Relaxed structures: Bi4Se3

In Bi4Se3, a fraction x of the Se atoms was replaced by S. Every composition used one cell of 14 atoms with 6 of these sites, and the atoms and the lattice relaxed.

Bi4Se3 (C2/m), relaxed in rev-vdW-DF2 (VASP):
{"group": "C2/m", "cell": {"a": 7.438, "b": 4.306, "c": 13.639, "beta": 100.58}, "sites": [["Bi", "4i", 0.1453, 0, 0.4346], ["Bi", "4i", 0.2131, 0.5, 0.1379], ["Se", "2a", 0, 0, 0], ["Se", "4i", 0.0828, 0.5, 0.7479]]}

Bi4SeS2 (C2/m), relaxed in rev-vdW-DF2 (VASP):
{"group": "C2/m", "cell": {"a": 7.306, "b": 4.245, "c": 13.368, "beta": 100.73}, "sites": [["Bi", "4i", 0.1446, 0, 0.4317], ["Bi", "4i", 0.2151, 0.5, 0.1433], ["S", "4i", 0.0843, 0.5, 0.752], ["Se", "2a", 0, 0, 0]]}

Bi4S3 (C2/m), relaxed in rev-vdW-DF2 (VASP):
{"group": "C2/m", "cell": {"a": 7.236, "b": 4.204, "c": 13.276, "beta": 100.67}, "sites": [["Bi", "4i", 0.1443, 0, 0.4303], ["Bi", "4i", 0.212, 0.5, 0.1344], ["S", "2a", 0, 0, 0], ["S", "4i", 0.0864, 0.5, 0.7584]]}
